Relaxed structures: SrCu2GeSe4

In SrCu2GeSe4, one Ge atom in 4 was replaced by B, Ga or Bi. All runs used one cell of 32 atoms, in which the atoms and the lattice relaxed.

SrCu2GeSe4 (Ama2), relaxed in r2SCAN (our DFT code):
{"group": "Ama2", "cell": {"a": 10.761, "b": 10.82, "c": 6.571}, "sites": [["Cu", "8c", 0.1299, 0.281, 0.0995], ["Ge", "4b", 0.25, 0.1463, 0.6021], ["Se", "4b", 0.25, 0.1067, 0.2465], ["Se", "4b", 0.25, 0.4477, 0.2596], ["Se", "8c", 0.0766, 0.2529, 0.7459], ["Sr", "4a", 0, 0, 0.0048]]}

SrCu2GeSe4 (Ama2), relaxed in PBEsol (our DFT code):
{"group": "Ama2", "cell": {"a": 10.713, "b": 10.629, "c": 6.49}, "sites": [["Cu", "8c", 0.1298, 0.2792, 0.1031], ["Ge", "4b", 0.25, 0.1477, 0.6], ["Se", "4b", 0.25, 0.1017, 0.2402], ["Se", "4b", 0.25, 0.4461, 0.2651], ["Se", "8c", 0.0756, 0.2569, 0.7476], ["Sr", "4a", 0, 0, 0.9971]]}

SrCu2GeSe4 (Ama2), relaxed in SG4 (VASP):
{"group": "Ama2", "cell": {"a": 10.734, "b": 10.615, "c": 6.474}, "sites": [["Cu", "8c", 0.1299, 0.2792, 0.104], ["Ge", "4b", 0.25, 0.1479, 0.5998], ["Se", "4b", 0.25, 0.1008, 0.2401], ["Se", "4b", 0.25, 0.4465, 0.2664], ["Se", "8c", 0.076, 0.2569, 0.7471], ["Sr", "4a", 0, 0, 0.9954]]}

SrCu2GeSe4 (Ama2), relaxed in r2SCAN+D3(BJ)+SOC (our DFT code):
{"group": "Ama2", "cell": {"a": 10.705, "b": 10.696, "c": 6.524}, "sites": [["Cu", "8c", 0.1299, 0.2814, 0.1003], ["Ge", "4b", 0.25, 0.1467, 0.6007], ["Se", "4b", 0.25, 0.1037, 0.245], ["Se", "4b", 0.25, 0.4476, 0.2627], ["Se", "8c", 0.0765, 0.2546, 0.7457], ["Sr", "4a", 0, 0, 0.0035]]}

SrCu2GeSe4 (Ama2), relaxed in HSE06 (our DFT code):
{"group": "Ama2", "cell": {"a": 10.839, "b": 10.828, "c": 6.586}, "sites": [["Cu", "8c", 0.1289, 0.2842, 0.0995], ["Ge", "4b", 0.25, 0.1468, 0.6013], ["Se", "4b", 0.25, 0.1081, 0.2481], ["Se", "4b", 0.25, 0.4508, 0.2624], ["Se", "8c", 0.0782, 0.2519, 0.7434], ["Sr", "4a", 0, 0, 0.0063]]}

B substituting for Ge in SrCu2GeSe4 (Ama2), 1 in 4, relaxed in r2SCAN (our DFT code):
32
Lattice="0 0.0077 6.5042 0 -10.8398 -0.0126 10.5821 0 0" pbc="T T T"
Se 7.937 -0.56 1.516
Se 2.646 -10.485 1.66
Se 6.081 -8.105 1.656
Se 9.792 -8.105 1.656
Se 2.646 -6.663 1.657
Se 7.937 -4.21 1.673
Se 0.995 -2.582 1.769
Se 4.296 -2.582 1.769
Ge 7.937 -9.275 2.576
Cu 1.391 -8.637 2.593
Cu 3.9 -8.637 2.593
Cu 6.606 -2.288 2.602
Cu 9.267 -2.288 2.602
B 2.646 -1.544 2.57
Sr 0.053 -5.361 3.139
Sr 5.238 -5.361 3.139
Se 2.646 -1.223 4.618
Se 7.937 -5.975 4.786
Se 2.646 -4.83 4.848
Se 7.937 -9.717 4.896
Se 0.797 -8.14 4.879
Se 4.494 -8.14 4.879
Se 6.069 -2.694 4.922
Se 9.804 -2.694 4.922
Ge 2.646 -6.987 5.829
Ge 7.937 -3.839 5.845
Cu 6.684 -7.789 5.858
Cu 9.189 -7.789 5.858
Cu 1.421 -2.965 5.926
Cu 3.87 -2.965 5.926
Sr 0.11 -0.011 6.414
Sr 5.181 -0.011 6.414

B substituting for Ge in SrCu2GeSe4 (Ama2), 1 in 4, relaxed in PBEsol (our DFT code):
32
Lattice="0 0.0108 6.4317 0 -10.6426 -0.0179 10.5377 0 0" pbc="T T T"
Se 7.903 -0.567 1.468
Se 2.634 -10.288 1.623
Se 6.05 -7.91 1.619
Se 9.756 -7.91 1.619
Se 2.634 -6.496 1.67
Se 7.903 -4.175 1.698
Se 0.997 -2.563 1.75
Se 4.272 -2.563 1.75
Cu 1.378 -8.447 2.525
Cu 3.891 -8.447 2.525
Cu 6.572 -2.273 2.55
Cu 9.235 -2.273 2.55
Ge 7.903 -9.091 2.557
B 2.634 -1.526 2.553
Sr 0.048 -5.266 3.149
Sr 5.221 -5.266 3.149
Se 2.634 -1.171 4.581
Se 7.903 -5.876 4.696
Se 0.787 -8.032 4.804
Se 4.482 -8.032 4.804
Se 2.634 -4.719 4.759
Se 7.903 -9.587 4.88
Se 6.033 -2.6 4.861
Se 9.774 -2.6 4.861
Cu 6.649 -7.662 5.758
Cu 9.157 -7.662 5.758
Ge 2.634 -6.874 5.768
Ge 7.903 -3.749 5.795
Cu 1.408 -2.903 5.843
Cu 3.861 -2.903 5.843
Sr 0.102 -0.001 6.392
Sr 5.167 -0.001 6.392

B substituting for Ge in SrCu2GeSe4 (Ama2), 1 in 4, relaxed in SG4 (VASP):
32
Lattice="0 0.0095 6.4165 0 -10.6291 -0.0157 10.5589 0 0" pbc="T T T"
Se 7.919 -0.564 1.452
Se 2.64 -10.281 1.616
Se 6.068 -7.9 1.617
Se 9.771 -7.9 1.617
Se 2.64 -6.481 1.67
Se 7.919 -4.179 1.696
Se 1.004 -2.561 1.757
Se 4.276 -2.561 1.757
Cu 1.381 -8.436 2.512
Cu 3.899 -8.436 2.512
Cu 6.587 -2.269 2.538
Cu 9.252 -2.269 2.538
Ge 7.919 -9.078 2.551
B 2.64 -1.524 2.553
Sr 0.048 -5.263 3.152
Sr 5.232 -5.263 3.152
Se 2.64 -1.165 4.577
Se 7.919 -5.866 4.676
Se 2.64 -4.714 4.744
Se 0.794 -8.021 4.795
Se 4.486 -8.021 4.795
Se 7.919 -9.586 4.868
Se 6.048 -2.598 4.853
Se 9.79 -2.598 4.853
Cu 6.663 -7.654 5.737
Cu 9.176 -7.654 5.737
Ge 2.64 -6.867 5.757
Ge 7.919 -3.743 5.782
Cu 1.41 -2.902 5.833
Cu 3.869 -2.902 5.833
Sr 0.102 0.001 6.383
Sr 5.178 0.001 6.383

B substituting for Ge in SrCu2GeSe4 (Ama2), 1 in 4, relaxed in HSE06 (our DFT code):
32
Lattice="0 0.0132 6.5202 0 -10.8371 -0.0219 10.6502 0 0" pbc="T T T"
Se 7.988 -0.526 1.508
Se 2.663 -10.511 1.646
Se 2.663 -6.671 1.646
Se 6.138 -8.102 1.669
Se 9.838 -8.102 1.669
Se 7.988 -4.197 1.666
Se 1.019 -2.578 1.787
Se 4.306 -2.578 1.787
Ge 7.988 -9.261 2.582
Cu 1.385 -8.666 2.585
Cu 3.94 -8.666 2.585
Cu 6.627 -2.255 2.595
Cu 9.348 -2.255 2.595
B 2.663 -1.557 2.579
Sr 0.051 -5.361 3.143
Sr 5.274 -5.361 3.143
Se 2.663 -1.237 4.616
Se 7.988 -5.935 4.779
Se 2.663 -4.85 4.835
Se 7.988 -9.7 4.896
Se 0.821 -8.125 4.893
Se 4.505 -8.125 4.893
Se 6.117 -2.697 4.942
Se 9.859 -2.697 4.942
Ge 2.663 -6.987 5.842
Cu 6.71 -7.754 5.86
Cu 9.265 -7.754 5.86
Ge 7.988 -3.824 5.861
Cu 1.42 -2.986 5.946
Cu 3.905 -2.986 5.946
Sr 0.116 -0.003 6.428
Sr 5.209 -0.003 6.428

Ga substituting for Ge in SrCu2GeSe4 (Ama2), 1 in 4, relaxed in r2SCAN (our DFT code):
32
Lattice="0 0.0242 6.5831 0 -10.8745 -0.0393 10.6892 0 0" pbc="T T T"
Se 2.672 -10.259 1.566
Se 2.672 -6.558 1.632
Se 8.017 -4.293 1.628
Se 8.017 -0.554 1.558
Se 6.158 -8.128 1.65
Se 9.876 -8.128 1.65
Se 0.807 -2.742 1.676
Se 4.537 -2.742 1.676
Ge 8.017 -9.295 2.594
Cu 1.405 -8.477 2.622
Cu 3.94 -8.477 2.622
Cu 6.754 -2.374 2.609
Cu 9.28 -2.374 2.609
Ga 2.672 -1.559 2.653
Sr 0.007 -5.401 3.184
Sr 5.337 -5.401 3.184
Se 8.017 -5.994 4.838
Se 2.672 -4.838 4.844
Se 8.017 -9.711 4.931
Se 0.81 -8.14 4.937
Se 4.535 -8.14 4.937
Se 6.151 -2.691 4.934
Se 9.883 -2.691 4.934
Se 2.672 -1.146 4.995
Cu 6.747 -7.809 5.912
Cu 9.286 -7.809 5.912
Ge 2.672 -6.982 5.885
Ge 8.017 -3.842 5.878
Cu 1.408 -3.051 5.953
Cu 3.937 -3.051 5.953
Sr 0.087 -0.003 6.559
Sr 5.258 -0.003 6.559

Ga substituting for Ge in SrCu2GeSe4 (Ama2), 1 in 4, relaxed in PBEsol (our DFT code):
32
Lattice="0 0.0249 6.5036 0 -10.677 -0.0407 10.6472 0 0" pbc="T T T"
Sr 0.08 -0.027 0.025
Sr 5.243 -0.027 0.025
Se 2.662 -10.051 1.517
Se 7.985 -0.561 1.505
Se 6.127 -7.935 1.619
Se 9.844 -7.935 1.619
Se 7.985 -4.262 1.648
Se 0.803 -2.734 1.645
Se 4.521 -2.734 1.645
Se 2.662 -6.385 1.653
Ge 7.985 -9.112 2.576
Cu 1.393 -8.29 2.563
Cu 3.931 -8.29 2.563
Cu 6.721 -2.352 2.553
Cu 9.25 -2.352 2.553
Ga 2.662 -1.541 2.627
Sr 0.003 -5.307 3.202
Sr 5.32 -5.307 3.202
Se 7.985 -5.9 4.75
Se 2.662 -4.738 4.753
Se 7.985 -9.585 4.914
Se 0.799 -8.042 4.867
Se 4.525 -8.042 4.867
Se 6.116 -2.594 4.863
Se 9.855 -2.594 4.863
Se 2.662 -1.082 4.963
Cu 6.714 -7.687 5.815
Cu 9.257 -7.687 5.815
Ge 2.662 -6.876 5.828
Ge 7.985 -3.752 5.819
Cu 1.393 -2.979 5.849
Cu 3.931 -2.979 5.849

Ga substituting for Ge in SrCu2GeSe4 (Ama2), 1 in 4, relaxed in SG4 (VASP):
32
Lattice="0 0.0242 6.4803 0 -10.6611 -0.0395 10.6797 0 0" pbc="T T T"
Sr 0.078 -0.024 0.037
Sr 5.262 -0.024 0.037
Se 2.67 -10.037 1.507
Se 8.01 -0.557 1.489
Se 6.151 -7.924 1.618
Se 9.868 -7.924 1.618
Se 8.01 -4.269 1.643
Se 0.807 -2.734 1.643
Se 4.533 -2.734 1.643
Se 2.67 -6.362 1.654
Cu 1.397 -8.274 2.547
Cu 3.943 -8.274 2.547
Cu 6.744 -2.352 2.534
Cu 9.276 -2.352 2.534
Ge 8.01 -9.096 2.569
Ga 2.67 -1.544 2.619
Sr 0.002 -5.303 3.204
Sr 5.338 -5.303 3.204
Se 8.01 -5.889 4.722
Se 2.67 -4.734 4.726
Se 6.139 -2.589 4.847
Se 9.881 -2.589 4.847
Se 8.01 -9.581 4.903
Se 0.806 -8.031 4.855
Se 4.534 -8.031 4.855
Se 2.67 -1.068 4.952
Cu 6.735 -7.674 5.788
Cu 9.285 -7.674 5.788
Ge 2.67 -6.869 5.81
Ge 8.01 -3.743 5.796
Cu 1.398 -2.974 5.821
Cu 3.942 -2.974 5.821

Ga substituting for Ge in SrCu2GeSe4 (Ama2), 1 in 4, relaxed in HSE06 (our DFT code):
32
Lattice="0 0.0279 6.6004 0 -10.8959 -0.0454 10.7536 0 0" pbc="T T T"
Se 8.065 -0.518 1.541
Se 2.688 -10.3 1.551
Se 2.688 -6.578 1.62
Se 8.065 -4.286 1.612
Se 6.212 -8.152 1.666
Se 9.918 -8.152 1.666
Se 0.814 -2.735 1.697
Se 4.563 -2.735 1.697
Ge 8.065 -9.308 2.602
Cu 1.403 -8.525 2.621
Cu 3.974 -8.525 2.621
Cu 6.786 -2.343 2.612
Cu 9.344 -2.343 2.612
Ga 2.688 -1.565 2.673
Sr 0.006 -5.412 3.18
Sr 5.37 -5.412 3.18
Se 8.065 -5.974 4.827
Se 2.688 -4.873 4.838
Se 8.065 -9.72 4.928
Se 0.832 -8.139 4.958
Se 4.544 -8.139 4.958
Se 6.199 -2.71 4.957
Se 9.932 -2.71 4.957
Se 2.688 -1.159 5.015
Cu 6.775 -7.793 5.921
Cu 9.355 -7.793 5.921
Ge 2.688 -6.994 5.901
Ge 8.065 -3.847 5.888
Cu 1.405 -3.084 5.979
Cu 3.972 -3.084 5.979
Sr 0.099 -0.001 6.565
Sr 5.277 -0.001 6.565

Bi substituting for Ge in SrCu2GeSe4 (Ama2), 1 in 4, relaxed in r2SCAN (our DFT code):
32
Lattice="0 0.0523 6.6746 0 -10.7832 -0.0859 10.8812 0 0" pbc="T T T"
Sr 0.003 -10.782 -0.034
Sr 5.438 -10.782 -0.034
Se 0.608 -2.903 1.502
Se 4.833 -2.903 1.502
Se 2.72 -10.109 1.597
Se 6.276 -8.033 1.633
Se 10.046 -8.033 1.633
Se 2.72 -6.498 1.615
Se 8.161 -4.264 1.558
Se 8.161 -0.511 1.606
Ge 8.161 -9.16 2.6
Cu 1.407 -8.341 2.644
Cu 4.033 -8.341 2.644
Cu 6.916 -2.389 2.578
Cu 9.406 -2.389 2.578
Bi 2.72 -1.786 2.83
Sr 5.479 -5.381 3.271
Sr 10.842 -5.381 3.271
Se 8.161 -5.908 4.893
Se 2.72 -4.75 4.867
Se 6.294 -2.573 4.906
Se 10.028 -2.573 4.906
Se 8.161 -9.563 4.955
Se 0.833 -8.048 4.984
Se 4.608 -8.048 4.984
Se 2.72 -0.965 5.473
Ge 2.72 -6.905 5.941
Ge 8.161 -3.731 5.889
Cu 1.382 -2.982 5.927
Cu 4.059 -2.982 5.927
Cu 6.853 -7.711 5.962
Cu 9.469 -7.711 5.962

Bi substituting for Ge in SrCu2GeSe4 (Ama2), 1 in 4, relaxed in PBEsol (our DFT code):
32
Lattice="0 0.057 6.5851 0 -10.5754 -0.0939 10.8246 0 0" pbc="T T T"
Sr 0.003 -0.005 0.106
Sr 5.41 -0.005 0.106
Se 0.607 -2.884 1.448
Se 4.806 -2.884 1.448
Se 2.706 -9.91 1.535
Se 6.232 -7.834 1.597
Se 10.005 -7.834 1.597
Se 2.706 -6.327 1.637
Se 8.118 -4.232 1.581
Se 8.118 -0.512 1.551
Cu 6.868 -2.349 2.521
Cu 9.369 -2.349 2.521
Ge 8.118 -8.965 2.578
Cu 1.393 -8.166 2.584
Cu 4.019 -8.166 2.584
Bi 2.706 -1.797 2.82
Sr 5.452 -5.264 3.275
Sr 10.784 -5.264 3.275
Se 2.706 -4.65 4.749
Se 8.118 -5.807 4.795
Se 6.25 -2.465 4.825
Se 9.987 -2.465 4.825
Se 8.118 -9.429 4.932
Se 0.815 -7.938 4.902
Se 4.597 -7.938 4.902
Se 2.706 -0.865 5.431
Ge 8.118 -3.635 5.825
Cu 1.382 -2.894 5.788
Cu 4.03 -2.894 5.788
Cu 6.813 -7.576 5.859
Cu 9.424 -7.576 5.859
Ge 2.706 -6.796 5.875

Bi substituting for Ge in SrCu2GeSe4 (Ama2), 1 in 4, relaxed in SG4 (VASP):
32
Lattice="0 0.0556 6.5665 0 -10.5588 -0.0916 10.8458 0 0" pbc="T T T"
Sr 0.003 -0.003 0.117
Sr 5.42 -0.003 0.117
Se 0.605 -2.884 1.44
Se 4.818 -2.884 1.44
Se 2.711 -9.904 1.525
Se 8.134 -0.503 1.538
Se 6.247 -7.819 1.602
Se 10.022 -7.819 1.602
Se 2.711 -6.307 1.636
Se 8.134 -4.231 1.578
Cu 6.883 -2.342 2.509
Cu 9.386 -2.342 2.509
Ge 8.134 -8.946 2.575
Cu 1.4 -8.155 2.573
Cu 4.023 -8.155 2.573
Bi 2.711 -1.812 2.81
Sr 5.462 -5.253 3.281
Sr 10.806 -5.253 3.281
Se 2.711 -4.654 4.727
Se 8.134 -5.796 4.775
Se 6.267 -2.458 4.816
Se 10.002 -2.458 4.816
Se 8.134 -9.424 4.922
Se 0.82 -7.929 4.896
Se 4.603 -7.929 4.896
Se 2.711 -0.855 5.41
Cu 6.828 -7.565 5.843
Cu 9.44 -7.565 5.843
Ge 8.134 -3.627 5.81
Cu 1.389 -2.889 5.76
Cu 4.034 -2.889 5.76
Ge 2.711 -6.795 5.865

Bi substituting for Ge in SrCu2GeSe4 (Ama2), 1 in 4, relaxed in r2SCAN+D3(BJ)+SOC (our DFT code):
32
Lattice="0 0.0529 6.6303 0 -10.6519 -0.0873 10.8195 0 0" pbc="T T T"
Sr 5.411 0.001 0.061
Sr 10.818 0.001 0.061
Se 0.602 -2.894 1.471
Se 4.808 -2.894 1.471
Se 2.705 -9.99 1.572
Se 6.239 -7.916 1.628
Se 9.99 -7.916 1.628
Se 2.705 -6.393 1.62
Se 8.115 -4.244 1.553
Se 8.115 -0.503 1.58
Cu 6.87 -2.356 2.55
Cu 9.359 -2.356 2.55
Ge 8.115 -9.042 2.596
Cu 1.396 -8.249 2.629
Cu 4.013 -8.249 2.629
Bi 2.705 -1.791 2.819
Sr 5.446 -5.313 3.265
Sr 10.783 -5.313 3.265
Se 8.115 -5.833 4.842
Se 2.705 -4.698 4.814
Se 8.115 -9.476 4.935
Se 6.257 -2.511 4.868
Se 9.972 -2.511 4.868
Se 0.826 -7.968 4.959
Se 4.584 -7.968 4.959
Se 2.705 -0.91 5.438
Cu 6.813 -7.607 5.924
Cu 9.416 -7.607 5.924
Ge 2.705 -6.83 5.917
Ge 8.115 -3.672 5.855
Cu 1.376 -2.941 5.865
Cu 4.034 -2.941 5.865

Bi substituting for Ge in SrCu2GeSe4 (Ama2), 1 in 4, relaxed in HSE06 (our DFT code):
32
Lattice="0 0.0542 6.68 0 -10.7996 -0.0889 10.9549 0 0" pbc="T T T"
Sr 5.481 -0.001 0.028
Sr 10.951 -0.001 0.028
Se 2.739 -10.146 1.542
Se 0.622 -2.879 1.528
Se 4.855 -2.879 1.528
Se 6.337 -8.063 1.649
Se 10.095 -8.063 1.649
Se 2.739 -6.522 1.594
Se 8.216 -4.255 1.572
Se 8.216 -0.483 1.591
Ge 8.216 -9.175 2.602
Cu 1.407 -8.383 2.639
Cu 4.07 -8.383 2.639
Cu 6.949 -2.347 2.61
Cu 9.483 -2.347 2.61
Bi 2.739 -1.762 2.8
Sr 5.523 -5.39 3.256
Sr 10.91 -5.39 3.256
Se 2.739 -4.793 4.844
Se 8.216 -9.565 4.943
Se 8.216 -5.884 4.884
Se 0.858 -8.045 4.998
Se 4.619 -8.045 4.998
Se 6.357 -2.6 4.956
Se 10.075 -2.6 4.956
Se 2.739 -0.986 5.435
Ge 2.739 -6.92 5.941
Ge 8.216 -3.745 5.922
Cu 1.386 -3.03 5.93
Cu 4.092 -3.03 5.93
Cu 6.885 -7.689 5.966
Cu 9.547 -7.689 5.966
